Relaxed structures from a DFT study of Au on Ga's site in GaN (P63mc)

They can include metastable forms and reference structures, such as a clean host or a free molecule. Learned potentials proposed many of the starting structures, and made any amorphous part.

A periodic cell (AuGa35N36, net moment 2 μB), relaxed in HSE06:
72
Lattice="9.5516 0 0 4.7758 8.2719 0 0 0 10.3689" pbc="T T T"
Ga 6.381 1.853 0.011
Ga 7.958 4.595 0.018
Ga 11.17 4.598 0.013
Ga 12.753 7.334 0.004
Au 9.706 1.759 0.119
N 3.166 1.84 1.941
N 4.769 4.6 1.947
N 6.358 7.372 1.942
N 9.548 7.358 1.946
N 6.351 1.846 1.956
N 7.945 4.615 1.964
N 11.137 4.604 1.96
N 12.73 7.364 1.953
N 9.491 1.893 2.202
Ga 1.58 0.931 2.616
Ga 4.761 0.923 2.582
Ga 7.914 0.918 2.635
Ga 3.177 3.681 2.587
Ga 6.36 3.684 2.596
Ga 9.534 3.735 2.646
Ga 4.77 6.441 2.583
Ga 11.14 6.443 2.593
Ga 7.951 6.453 2.587
N 4.778 0.923 4.532
N 3.186 3.687 4.535
N 6.371 3.684 4.546
N 4.776 6.436 4.531
N 7.965 6.443 4.536
N 11.144 6.442 4.543
N 1.604 0.92 4.564
N 7.939 0.913 4.58
N 9.554 3.716 4.59
Ga 6.358 1.848 5.19
Ga 3.198 1.851 5.17
Ga 9.546 1.851 5.152
Ga 4.778 4.601 5.18
Ga 7.953 4.613 5.198
Ga 11.155 4.611 5.194
Ga 6.369 7.345 5.168
Ga 12.737 7.348 5.185
Ga 9.554 7.361 5.183
N 3.211 1.847 7.107
N 6.367 1.84 7.134
N 9.562 1.829 7.114
N 4.78 4.59 7.134
N 7.959 4.591 7.143
N 11.155 4.595 7.141
N 6.372 7.318 7.104
N 9.556 7.35 7.138
N 12.74 7.335 7.13
Ga 1.622 0.896 7.687
Ga 7.969 0.912 7.729
Ga 9.559 3.662 7.745
Ga 4.782 0.918 7.775
Ga 3.19 3.672 7.772
Ga 6.37 3.673 7.777
Ga 4.781 6.427 7.768
Ga 7.964 6.428 7.779
Ga 11.148 6.429 7.779
N 1.782 0.799 9.572
N 4.81 0.918 9.729
N 7.865 0.853 9.662
N 3.196 3.671 9.728
N 6.379 3.677 9.733
N 9.559 3.798 9.686
N 4.79 6.426 9.725
N 7.984 6.412 9.729
N 11.158 6.428 9.734
Ga 6.394 7.33 10.349
Ga 3.209 1.831 10.351
Ga 4.786 4.591 10.365
Ga 9.561 7.35 10.361

A periodic cell (AuGa35N36, charge -1, net moment 1 μB), relaxed in HSE06:
72
Lattice="9.5516 0 0 4.7758 8.2719 0 0 0 10.3689" pbc="T T T"
Ga 6.368 7.356 0
Au 9.361 1.706 0.221
N 6.392 1.837 1.944
N 4.783 4.596 1.947
N 9.56 7.355 1.945
N 12.749 7.366 1.946
N 3.207 1.838 1.956
N 7.971 4.602 1.961
N 11.159 4.611 1.955
N 6.382 7.354 1.963
N 9.632 1.88 2.286
Ga 1.65 0.905 2.646
Ga 4.796 0.92 2.577
Ga 7.985 0.928 2.619
Ga 3.188 3.677 2.587
Ga 6.382 3.68 2.578
Ga 9.572 3.729 2.641
Ga 4.788 6.438 2.58
Ga 7.97 6.436 2.59
Ga 11.157 6.445 2.578
N 4.787 0.92 4.532
N 3.193 3.68 4.542
N 6.376 3.685 4.53
N 4.79 6.434 4.532
N 7.974 6.441 4.543
N 11.152 6.441 4.532
N 1.639 0.903 4.596
N 7.956 0.915 4.576
N 9.563 3.723 4.593
Ga 9.576 1.852 5.145
Ga 3.208 1.844 5.202
Ga 6.364 1.85 5.171
Ga 4.784 4.598 5.18
Ga 7.961 4.61 5.196
Ga 11.162 4.611 5.201
Ga 6.382 7.344 5.198
Ga 12.745 7.342 5.172
Ga 9.563 7.358 5.186
N 3.188 1.84 7.14
N 6.341 1.849 7.105
N 9.55 1.837 7.104
N 4.77 4.589 7.133
N 7.942 4.598 7.131
N 11.151 4.595 7.138
N 6.364 7.333 7.134
N 9.551 7.349 7.14
N 12.734 7.321 7.105
Ga 7.947 0.909 7.68
Ga 1.579 0.914 7.772
Ga 4.772 0.918 7.788
Ga 3.178 3.672 7.785
Ga 6.365 3.675 7.773
Ga 9.543 3.67 7.78
Ga 4.774 6.428 7.773
Ga 7.955 6.428 7.797
Ga 11.144 6.426 7.79
N 7.79 0.816 9.554
N 1.703 0.829 9.669
N 4.768 0.925 9.738
N 3.178 3.672 9.737
N 6.361 3.68 9.726
N 9.533 3.824 9.667
N 4.776 6.422 9.726
N 7.954 6.433 9.741
N 11.148 6.425 9.738
Ga 6.37 1.839 10.344
Ga 12.739 7.35 10.346
Ga 3.157 1.828 10.366
Ga 4.769 4.589 10.361
Ga 7.971 4.594 10.363
Ga 11.117 4.579 10.362
Ga 9.55 7.348 10.352

A periodic cell (AuGa35N36, charge -2), relaxed in HSE06:
72
Lattice="9.5516 0 0 4.7758 8.2719 0 0 0 10.3689" pbc="T T T"
Au 9.831 1.73 0.256
N 6.364 1.836 1.947
N 4.779 4.594 1.942
N 7.958 4.601 1.949
N 9.56 7.348 1.941
N 12.737 7.349 1.949
N 3.203 1.83 1.953
N 11.148 4.597 1.95
N 6.381 7.341 1.954
N 9.506 1.863 2.362
Ga 1.588 0.922 2.579
Ga 4.783 0.914 2.574
Ga 7.927 0.905 2.62
Ga 3.183 3.67 2.569
Ga 6.377 3.671 2.573
Ga 9.547 3.712 2.621
Ga 4.779 6.438 2.571
Ga 7.968 6.433 2.575
Ga 11.152 6.429 2.573
N 4.791 0.912 4.53
N 3.197 3.681 4.525
N 6.378 3.677 4.53
N 4.784 6.431 4.526
N 7.978 6.435 4.53
N 11.152 6.436 4.532
N 1.638 0.901 4.566
N 7.927 0.895 4.582
N 9.562 3.728 4.584
Ga 9.558 1.841 5.104
Ga 3.208 1.84 5.169
Ga 6.366 1.839 5.194
Ga 4.787 4.596 5.175
Ga 7.963 4.606 5.193
Ga 11.162 4.606 5.19
Ga 6.383 7.343 5.168
Ga 12.741 7.343 5.191
Ga 9.564 7.353 5.188
N 6.36 1.844 7.125
N 9.558 1.833 7.071
N 3.215 1.85 7.101
N 4.784 4.59 7.126
N 7.949 4.596 7.123
N 11.168 4.598 7.122
N 6.373 7.317 7.099
N 9.559 7.348 7.141
N 12.744 7.329 7.123
Ga 1.602 0.911 7.698
Ga 4.782 0.921 7.8
Ga 7.975 0.918 7.771
Ga 3.19 3.671 7.772
Ga 6.376 3.67 7.78
Ga 9.559 3.662 7.767
Ga 4.783 6.431 7.773
Ga 7.961 6.426 7.8
Ga 11.157 6.424 7.804
N 1.847 0.768 9.541
N 7.838 0.844 9.635
N 9.556 3.85 9.629
N 4.8 0.931 9.743
N 3.202 3.679 9.722
N 6.375 3.677 9.729
N 4.786 6.425 9.722
N 7.967 6.418 9.739
N 11.169 6.426 9.744
Ga 3.182 1.828 10.349
Ga 6.417 1.822 10.345
Ga 7.997 4.573 10.347
Ga 11.124 4.573 10.346
Ga 9.564 7.35 10.339
Ga 6.377 7.364 10.35
Ga 12.752 7.393 10.344
Ga 4.787 4.593 10.352

A periodic cell (AuGa35N36), relaxed in HSE06:
72
Lattice="9.5516 0 0 4.7758 8.2719 0 0 0 10.3689" pbc="T T T"
Ga 3.158 1.828 0.007
Ga 7.939 4.61 0.008
Ga 11.121 4.576 0.006
Ga 6.371 7.323 0.009
Au 9.334 1.706 0.207
N 6.417 1.843 1.929
N 4.788 4.599 1.943
N 9.57 7.36 1.943
N 12.767 7.387 1.928
N 3.225 1.844 1.954
N 7.978 4.608 1.963
N 11.173 4.624 1.954
N 6.391 7.357 1.963
N 9.693 1.916 2.189
Ga 4.815 0.925 2.575
Ga 8.001 0.939 2.618
Ga 3.198 3.682 2.594
Ga 6.386 3.688 2.579
Ga 9.586 3.759 2.648
Ga 4.797 6.439 2.579
Ga 7.98 6.442 2.599
Ga 11.171 6.459 2.575
Ga 1.684 0.903 2.65
N 4.795 0.926 4.527
N 3.194 3.681 4.546
N 6.381 3.69 4.528
N 4.796 6.436 4.527
N 7.98 6.444 4.548
N 11.161 6.445 4.527
N 1.638 0.908 4.589
N 7.982 0.93 4.557
N 9.567 3.719 4.588
Ga 3.213 1.846 5.202
Ga 6.371 1.857 5.159
Ga 9.592 1.86 5.162
Ga 4.786 4.6 5.177
Ga 7.964 4.611 5.196
Ga 11.165 4.614 5.202
Ga 6.385 7.346 5.197
Ga 12.755 7.344 5.159
Ga 9.571 7.362 5.18
N 3.176 1.832 7.148
N 6.339 1.849 7.096
N 9.551 1.835 7.117
N 4.764 4.586 7.129
N 7.945 4.595 7.137
N 11.137 4.588 7.148
N 6.363 7.336 7.137
N 9.55 7.349 7.133
N 12.733 7.318 7.095
Ga 7.937 0.904 7.638
Ga 1.574 0.906 7.779
Ga 4.769 0.915 7.771
Ga 3.174 3.668 7.782
Ga 6.359 3.676 7.764
Ga 9.533 3.665 7.782
Ga 4.774 6.422 7.763
Ga 7.957 6.429 7.784
Ga 11.139 6.425 7.771
N 7.836 0.845 9.529
N 1.656 0.822 9.713
N 4.767 0.919 9.728
N 3.164 3.663 9.736
N 6.354 3.68 9.721
N 9.502 3.78 9.711
N 4.775 6.417 9.72
N 7.961 6.433 9.732
N 11.141 6.423 9.726
Ga 6.357 1.848 10.332
Ga 12.739 7.335 10.331
Ga 4.758 4.583 10.36
Ga 9.55 7.348 10.357

A periodic cell (AuGa35N36, charge +2, net moment 2 μB), relaxed in HSE06:
72
Lattice="9.5516 0 0 4.7758 8.2719 0 0 0 10.3689" pbc="T T T"
Ga 3.224 1.874 0.029
Ga 6.337 1.881 0.028
Ga 4.783 4.599 0.002
Ga 7.924 4.634 0.022
Ga 11.193 4.613 0.025
Ga 6.383 7.299 0.024
Ga 12.752 7.298 0.026
Ga 9.553 7.351 0.014
N 4.779 4.594 1.945
N 3.192 1.839 1.956
N 6.377 1.84 1.955
N 7.96 4.598 1.955
N 11.152 4.597 1.954
N 6.373 7.346 1.956
N 9.559 7.354 1.953
N 12.744 7.353 1.955
N 9.568 1.845 2.099
Ga 1.648 0.883 2.627
Ga 4.782 0.913 2.605
Ga 7.917 0.888 2.638
Ga 3.195 3.68 2.606
Ga 6.366 3.683 2.604
Ga 9.552 3.739 2.628
Ga 4.783 6.423 2.605
Ga 7.97 6.436 2.605
Ga 11.144 6.436 2.604
N 4.785 0.921 4.546
N 3.193 3.68 4.546
N 6.375 3.681 4.545
N 4.785 6.434 4.546
N 7.972 6.439 4.545
N 11.151 6.439 4.545
N 1.606 0.917 4.56
N 7.962 0.918 4.567
N 9.559 3.688 4.561
Ga 3.203 1.848 5.178
Ga 9.561 1.843 5.167
Ga 6.363 1.852 5.18
Ga 4.783 4.597 5.183
Ga 7.955 4.607 5.179
Ga 11.163 4.604 5.178
Ga 6.376 7.341 5.179
Ga 12.746 7.338 5.179
Ga 9.561 7.356 5.185
N 3.191 1.841 7.132
N 6.36 1.844 7.135
N 9.554 1.836 7.141
N 4.776 4.592 7.136
N 7.951 4.598 7.131
N 11.154 4.596 7.132
N 6.369 7.339 7.131
N 12.739 7.337 7.132
N 9.554 7.351 7.14
Ga 1.608 0.905 7.695
Ga 7.945 0.905 7.683
Ga 9.551 3.693 7.698
Ga 4.776 0.914 7.754
Ga 3.19 3.677 7.765
Ga 6.365 3.681 7.764
Ga 4.78 6.424 7.764
Ga 7.965 6.432 7.763
Ga 11.142 6.43 7.756
N 1.693 0.849 9.672
N 4.782 0.917 9.723
N 7.873 0.865 9.668
N 3.19 3.678 9.725
N 6.377 3.681 9.725
N 9.544 3.805 9.668
N 4.786 6.438 9.726
N 7.974 6.442 9.72
N 11.144 6.439 9.722
Au 9.533 1.821 10.364

A periodic cell (AuGa35N36, charge +2), relaxed in DD-RSH-CAM:
72
Lattice="9.5516 0 0 4.7758 8.2719 0 0 0 10.3689" pbc="T T T"
Ga 3.195 1.849 0.019
Ga 6.349 1.869 0.028
Ga 4.762 4.568 0.011
Ga 6.363 7.266 0.015
Ga 9.543 7.349 0.015
Ga 12.752 7.276 0.026
Ga 11.185 4.638 0.054
Ga 7.887 4.651 0.056
N 3.166 1.85 1.953
N 6.356 1.854 1.957
N 9.526 1.956 2.014
N 4.758 4.597 1.96
N 7.922 4.635 1.983
N 11.144 4.63 1.98
N 6.345 7.369 1.953
N 9.54 7.367 1.959
N 12.736 7.373 1.958
Ga 1.615 0.913 2.599
Ga 4.763 0.926 2.6
Ga 7.904 0.918 2.611
Ga 3.172 3.691 2.617
Ga 6.347 3.695 2.62
Ga 9.53 3.805 2.64
Ga 4.765 6.433 2.606
Ga 7.946 6.469 2.614
Ga 11.134 6.466 2.614
N 1.572 0.934 4.54
N 4.768 0.931 4.546
N 7.961 0.935 4.55
N 4.767 6.431 4.545
N 3.173 3.687 4.561
N 6.358 3.688 4.564
N 9.542 3.705 4.573
N 11.136 6.45 4.557
N 7.954 6.45 4.554
Ga 3.182 1.852 5.176
Ga 6.352 1.854 5.18
Ga 9.544 1.865 5.174
Ga 4.765 4.598 5.198
Ga 7.939 4.617 5.196
Ga 11.144 4.615 5.196
Ga 6.353 7.345 5.167
Ga 12.734 7.348 5.171
Ga 9.543 7.365 5.189
N 3.176 1.83 7.135
N 6.36 1.832 7.142
N 6.352 7.319 7.113
N 9.541 7.349 7.144
N 12.73 7.329 7.123
N 9.549 1.837 7.157
N 4.76 4.576 7.153
N 7.945 4.59 7.157
N 11.129 4.592 7.16
Ga 1.6 0.875 7.688
Ga 7.949 0.89 7.681
Ga 9.536 3.688 7.747
Ga 4.769 0.91 7.756
Ga 3.168 3.666 7.778
Ga 6.356 3.671 7.779
Ga 4.767 6.413 7.765
Ga 7.952 6.432 7.77
Ga 11.131 6.435 7.766
N 1.662 0.778 9.657
N 7.92 0.83 9.68
N 4.782 0.914 9.725
N 3.158 3.661 9.742
N 6.367 3.67 9.741
N 4.772 6.398 9.73
N 7.967 6.437 9.726
N 11.137 6.446 9.73
N 9.514 3.826 9.791
Au 9.588 1.863 10.33

A periodic cell (AuGa35N36, charge +1, net moment 3 μB), relaxed in DD-RSH-CAM:
72
Lattice="9.5516 0 0 4.7758 8.2719 0 0 0 10.3689" pbc="T T T"
Au 9.543 1.833 0.005
Ga 3.225 1.867 0.019
Ga 6.334 1.864 0.018
Ga 4.787 4.601 -0.001
Ga 7.934 4.624 0.013
Ga 11.19 4.615 0.018
Ga 6.381 7.313 0.013
Ga 12.74 7.308 0.018
Ga 9.556 7.353 0.001
N 4.78 4.594 1.949
N 3.19 1.84 1.958
N 6.368 1.839 1.958
N 7.962 4.596 1.955
N 11.151 4.594 1.958
N 6.372 7.348 1.955
N 12.739 7.347 1.957
N 9.555 7.351 1.951
N 9.554 1.835 2.14
Ga 1.639 0.892 2.623
Ga 4.779 0.913 2.598
Ga 7.919 0.892 2.627
Ga 3.194 3.679 2.601
Ga 6.368 3.679 2.599
Ga 9.555 3.724 2.624
Ga 4.781 6.428 2.598
Ga 7.968 6.435 2.597
Ga 11.143 6.434 2.597
N 4.784 0.919 4.544
N 3.196 3.682 4.545
N 6.375 3.682 4.544
N 4.786 6.434 4.543
N 7.971 6.438 4.543
N 11.15 6.438 4.543
N 1.608 0.917 4.564
N 7.958 0.916 4.566
N 9.56 3.689 4.565
Ga 3.202 1.847 5.179
Ga 6.363 1.849 5.18
Ga 9.559 1.84 5.169
Ga 4.785 4.599 5.185
Ga 7.958 4.606 5.181
Ga 11.162 4.604 5.18
Ga 6.377 7.343 5.18
Ga 12.744 7.341 5.179
Ga 9.56 7.355 5.186
N 3.196 1.844 7.128
N 6.359 1.844 7.128
N 9.552 1.834 7.139
N 4.779 4.594 7.139
N 7.952 4.598 7.13
N 11.158 4.597 7.128
N 6.37 7.34 7.129
N 12.739 7.337 7.127
N 9.555 7.352 7.14
Ga 1.609 0.911 7.706
Ga 7.944 0.907 7.704
Ga 9.556 3.691 7.706
Ga 4.777 0.918 7.767
Ga 3.191 3.677 7.77
Ga 6.368 3.677 7.77
Ga 4.78 6.43 7.769
Ga 7.964 6.433 7.77
Ga 11.146 6.431 7.768
N 1.748 0.842 9.66
N 7.808 0.83 9.659
N 4.779 0.919 9.727
N 3.198 3.683 9.73
N 6.377 3.68 9.73
N 9.563 3.849 9.657
N 4.785 6.439 9.729
N 7.971 6.438 9.725
N 11.146 6.433 9.727

A periodic cell (AuGa35N36, net moment 2 μB), relaxed in DD-RSH-CAM:
72
Lattice="9.5516 0 0 4.7758 8.2719 0 0 0 10.3689" pbc="T T T"
Ga 6.375 1.856 0.015
Ga 7.954 4.597 0.02
Ga 11.175 4.599 0.015
Ga 12.754 7.329 0.006
Au 9.71 1.758 0.122
N 3.165 1.84 1.941
N 4.769 4.6 1.948
N 6.357 7.372 1.942
N 9.548 7.357 1.947
N 6.35 1.845 1.959
N 7.945 4.615 1.966
N 11.136 4.604 1.961
N 12.729 7.363 1.955
N 9.49 1.89 2.211
Ga 1.58 0.93 2.618
Ga 4.76 0.922 2.582
Ga 7.913 0.918 2.637
Ga 3.177 3.68 2.586
Ga 6.361 3.684 2.597
Ga 9.534 3.732 2.646
Ga 4.771 6.441 2.583
Ga 11.14 6.442 2.593
Ga 7.95 6.453 2.587
N 4.778 0.923 4.533
N 3.187 3.687 4.536
N 6.371 3.685 4.548
N 4.776 6.436 4.532
N 7.965 6.443 4.537
N 11.144 6.442 4.544
N 1.605 0.92 4.567
N 7.937 0.912 4.582
N 9.554 3.717 4.59
Ga 9.545 1.851 5.148
Ga 6.357 1.848 5.19
Ga 3.199 1.851 5.169
Ga 4.778 4.601 5.18
Ga 7.954 4.613 5.197
Ga 11.155 4.61 5.193
Ga 6.369 7.345 5.168
Ga 12.737 7.347 5.186
Ga 9.553 7.361 5.183
N 3.211 1.848 7.106
N 6.366 1.84 7.135
N 9.563 1.828 7.111
N 4.779 4.591 7.135
N 7.958 4.592 7.143
N 11.157 4.595 7.141
N 6.372 7.319 7.104
N 9.556 7.35 7.138
N 12.74 7.334 7.131
Ga 1.624 0.897 7.686
Ga 7.97 0.912 7.722
Ga 9.559 3.662 7.736
Ga 4.781 0.918 7.774
Ga 3.191 3.671 7.771
Ga 6.37 3.674 7.776
Ga 4.782 6.427 7.768
Ga 7.964 6.429 7.779
Ga 11.148 6.43 7.778
N 1.79 0.797 9.568
N 7.849 0.846 9.658
N 4.813 0.918 9.729
N 3.198 3.671 9.729
N 6.379 3.678 9.733
N 9.56 3.814 9.677
N 4.792 6.427 9.726
N 7.985 6.41 9.729
N 11.158 6.429 9.733
Ga 3.211 1.829 10.349
Ga 6.396 7.331 10.348
Ga 4.786 4.592 10.365
Ga 9.56 7.35 10.361

A periodic cell (AuGa35N36, charge -2), relaxed in DD-RSH-CAM:
72
Lattice="9.5516 0 0 4.7758 8.2719 0 0 0 10.3689" pbc="T T T"
Au 9.8 1.742 0.228
N 6.368 1.834 1.948
N 4.78 4.593 1.944
N 9.559 7.348 1.942
N 3.196 1.829 1.951
N 7.962 4.598 1.952
N 11.146 4.596 1.954
N 6.379 7.347 1.953
N 12.738 7.351 1.951
N 9.521 1.855 2.372
Ga 1.594 0.918 2.598
Ga 4.783 0.915 2.571
Ga 7.934 0.907 2.624
Ga 3.183 3.669 2.567
Ga 6.378 3.67 2.571
Ga 9.55 3.705 2.625
Ga 4.781 6.439 2.568
Ga 7.966 6.432 2.571
Ga 11.152 6.431 2.572
N 4.79 0.913 4.53
N 3.198 3.681 4.524
N 6.377 3.677 4.53
N 4.785 6.431 4.525
N 7.978 6.436 4.529
N 11.152 6.436 4.534
N 1.637 0.901 4.577
N 7.931 0.897 4.588
N 9.564 3.725 4.589
Ga 9.559 1.841 5.116
Ga 3.209 1.841 5.171
Ga 6.366 1.839 5.19
Ga 4.787 4.596 5.172
Ga 7.963 4.606 5.189
Ga 11.162 4.606 5.189
Ga 6.383 7.341 5.17
Ga 12.741 7.342 5.189
Ga 9.563 7.353 5.185
N 6.359 1.845 7.121
N 9.557 1.833 7.086
N 3.216 1.85 7.102
N 4.783 4.59 7.126
N 7.947 4.596 7.12
N 11.169 4.598 7.122
N 6.372 7.316 7.1
N 9.558 7.348 7.141
N 12.744 7.327 7.121
Ga 1.606 0.909 7.704
Ga 4.783 0.922 7.798
Ga 7.97 0.916 7.769
Ga 3.191 3.671 7.77
Ga 6.376 3.671 7.776
Ga 9.557 3.668 7.767
Ga 4.784 6.43 7.769
Ga 7.961 6.424 7.797
Ga 11.157 6.425 7.801
N 1.862 0.761 9.546
N 7.818 0.831 9.63
N 9.557 3.877 9.626
N 4.799 0.931 9.743
N 3.202 3.678 9.723
N 6.375 3.677 9.728
N 4.787 6.426 9.722
N 7.968 6.419 9.738
N 11.17 6.426 9.744
Ga 3.187 1.827 10.345
Ga 6.411 1.822 10.343
Ga 7.994 4.579 10.346
Ga 11.129 4.579 10.347
Ga 6.381 7.36 10.345
Ga 9.564 7.35 10.338
Ga 12.749 7.386 10.344
Ga 4.787 4.594 10.351

A periodic cell (AuGa35N36), relaxed in DD-RSH-CAM:
72
Lattice="9.5516 0 0 4.7758 8.2719 0 0 0 10.3689" pbc="T T T"
Ga 3.16 1.828 0.007
Ga 7.938 4.611 0.008
Ga 11.122 4.578 0.005
Ga 6.371 7.321 0.009
Au 9.33 1.703 0.207
N 6.419 1.843 1.93
N 4.788 4.599 1.943
N 9.571 7.36 1.944
N 12.768 7.389 1.929
N 3.226 1.844 1.955
N 7.977 4.608 1.964
N 11.173 4.624 1.954
N 6.391 7.357 1.964
N 9.692 1.915 2.192
Ga 1.683 0.904 2.649
Ga 4.815 0.925 2.575
Ga 8 0.938 2.624
Ga 3.198 3.682 2.593
Ga 6.386 3.688 2.58
Ga 9.587 3.758 2.647
Ga 4.797 6.439 2.579
Ga 7.98 6.442 2.598
Ga 11.171 6.46 2.574
N 4.796 0.926 4.528
N 3.195 3.681 4.546
N 6.382 3.69 4.528
N 4.796 6.436 4.528
N 7.98 6.444 4.548
N 11.161 6.445 4.527
N 1.639 0.908 4.589
N 7.981 0.93 4.562
N 9.568 3.72 4.587
Ga 3.213 1.846 5.201
Ga 6.37 1.857 5.161
Ga 9.592 1.86 5.16
Ga 4.786 4.6 5.176
Ga 7.964 4.611 5.195
Ga 11.165 4.614 5.201
Ga 6.385 7.346 5.196
Ga 12.755 7.343 5.16
Ga 9.571 7.362 5.179
N 3.176 1.832 7.148
N 6.339 1.849 7.097
N 9.552 1.836 7.116
N 4.764 4.586 7.13
N 7.944 4.595 7.136
N 11.138 4.588 7.147
N 6.363 7.335 7.137
N 9.55 7.349 7.133
N 12.732 7.318 7.096
Ga 7.939 0.905 7.637
Ga 1.575 0.905 7.776
Ga 4.769 0.915 7.771
Ga 3.174 3.668 7.781
Ga 6.359 3.677 7.763
Ga 9.533 3.666 7.779
Ga 4.774 6.422 7.763
Ga 7.957 6.429 7.784
Ga 11.139 6.425 7.77
N 7.833 0.844 9.528
N 1.661 0.819 9.712
N 4.767 0.918 9.728
N 3.164 3.663 9.736
N 6.354 3.68 9.721
N 9.501 3.786 9.71
N 4.774 6.417 9.72
N 7.961 6.433 9.732
N 11.141 6.423 9.725
Ga 6.355 1.848 10.331
Ga 12.738 7.333 10.33
Ga 4.757 4.583 10.36
Ga 9.549 7.348 10.357

A periodic cell (AuGa35N36, charge +2, net moment 2 μB), relaxed in DD-RSH-CAM:
72
Lattice="9.5516 0 0 4.7758 8.2719 0 0 0 10.3689" pbc="T T T"
Ga 3.235 1.878 0.027
Ga 6.332 1.889 0.036
Ga 4.784 4.597 0.007
Ga 7.92 4.638 0.024
Ga 11.203 4.622 0.027
Ga 6.383 7.291 0.023
Ga 12.757 7.287 0.035
Ga 9.556 7.35 0.011
N 3.184 1.837 1.954
N 6.367 1.84 1.96
N 4.776 4.591 1.954
N 7.956 4.599 1.957
N 11.147 4.593 1.956
N 6.369 7.346 1.956
N 12.74 7.347 1.96
N 9.554 7.351 1.952
N 9.544 1.837 2.119
Ga 1.643 0.882 2.626
Ga 4.776 0.911 2.601
Ga 7.901 0.881 2.64
Ga 3.19 3.678 2.607
Ga 6.365 3.682 2.609
Ga 9.547 3.74 2.626
Ga 4.78 6.424 2.608
Ga 7.968 6.437 2.602
Ga 11.139 6.434 2.602
N 4.783 0.92 4.543
N 3.195 3.682 4.547
N 4.783 6.431 4.548
N 7.969 6.438 4.543
N 11.15 6.437 4.544
N 1.604 0.917 4.562
N 7.957 0.915 4.569
N 6.371 3.681 4.55
N 9.557 3.689 4.562
Ga 3.203 1.849 5.173
Ga 6.36 1.85 5.18
Ga 9.556 1.842 5.157
Ga 4.782 4.597 5.191
Ga 7.952 4.607 5.179
Ga 11.164 4.604 5.176
Ga 6.374 7.337 5.176
Ga 12.743 7.337 5.18
Ga 9.558 7.355 5.18
N 3.196 1.841 7.128
N 6.365 1.842 7.138
N 9.558 1.838 7.135
N 4.779 4.592 7.147
N 7.952 4.599 7.131
N 11.157 4.598 7.13
N 6.37 7.339 7.129
N 12.741 7.341 7.136
N 9.556 7.351 7.136
Ga 1.612 0.907 7.678
Ga 4.78 0.913 7.75
Ga 7.955 0.91 7.676
Ga 9.556 3.695 7.684
Ga 3.19 3.676 7.764
Ga 6.37 3.68 7.768
Ga 4.782 6.428 7.766
Ga 7.967 6.435 7.762
Ga 11.144 6.434 7.754
N 1.708 0.839 9.658
N 4.792 0.915 9.721
N 7.892 0.871 9.689
N 3.193 3.68 9.729
N 6.378 3.684 9.732
N 9.547 3.831 9.658
N 4.787 6.434 9.73
N 7.976 6.443 9.723
N 11.15 6.445 9.723
Au 9.547 1.819 10.345

A periodic cell (AuGa35N36, charge -1, net moment 1 μB), relaxed in HSE06:
72
Lattice="9.5516 0 0 4.7758 8.2719 0 0 0 10.3689" pbc="T T T"
Au 9.52 1.738 0.17
N 6.378 1.834 1.948
N 4.777 4.592 1.95
N 9.555 7.353 1.948
N 3.187 1.834 1.951
N 7.96 4.602 1.962
N 11.147 4.603 1.956
N 6.372 7.353 1.961
N 12.74 7.359 1.953
N 9.573 1.864 2.31
Ga 1.615 0.909 2.639
Ga 4.782 0.919 2.576
Ga 7.961 0.916 2.631
Ga 3.18 3.675 2.583
Ga 6.375 3.675 2.581
Ga 9.557 3.717 2.639
Ga 4.779 6.436 2.582
Ga 7.963 6.436 2.587
Ga 11.149 6.437 2.581
N 4.784 0.918 4.533
N 3.19 3.68 4.538
N 6.372 3.68 4.536
N 4.783 6.431 4.535
N 7.97 6.439 4.541
N 11.148 6.44 4.536
N 1.629 0.905 4.594
N 7.943 0.908 4.586
N 9.558 3.721 4.595
Ga 9.562 1.85 5.144
Ga 3.204 1.843 5.188
Ga 6.361 1.845 5.181
Ga 4.78 4.596 5.179
Ga 7.956 4.608 5.195
Ga 11.157 4.61 5.196
Ga 6.377 7.342 5.188
Ga 12.739 7.341 5.182
Ga 9.558 7.355 5.186
N 3.196 1.842 7.129
N 6.349 1.844 7.12
N 9.553 1.839 7.107
N 4.772 4.588 7.135
N 7.939 4.599 7.13
N 11.158 4.597 7.133
N 6.364 7.328 7.125
N 9.552 7.348 7.143
N 12.737 7.326 7.118
Ga 1.589 0.911 7.733
Ga 7.958 0.912 7.707
Ga 4.774 0.918 7.784
Ga 3.18 3.671 7.781
Ga 6.366 3.674 7.776
Ga 9.547 3.681 7.776
Ga 4.776 6.426 7.774
Ga 7.955 6.427 7.795
Ga 11.147 6.426 7.792
N 1.722 0.817 9.632
N 7.829 0.825 9.6
N 9.539 3.875 9.648
N 4.781 0.925 9.737
N 3.183 3.673 9.735
N 6.368 3.678 9.731
N 4.78 6.421 9.729
N 7.955 6.441 9.74
N 11.157 6.439 9.741
Ga 3.171 1.833 10.361
Ga 6.383 1.84 10.355
Ga 4.774 4.588 10.363
Ga 7.974 4.6 10.363
Ga 11.122 4.592 10.359
Ga 6.369 7.348 10.368
Ga 9.554 7.347 10.355
Ga 12.745 7.35 10.359
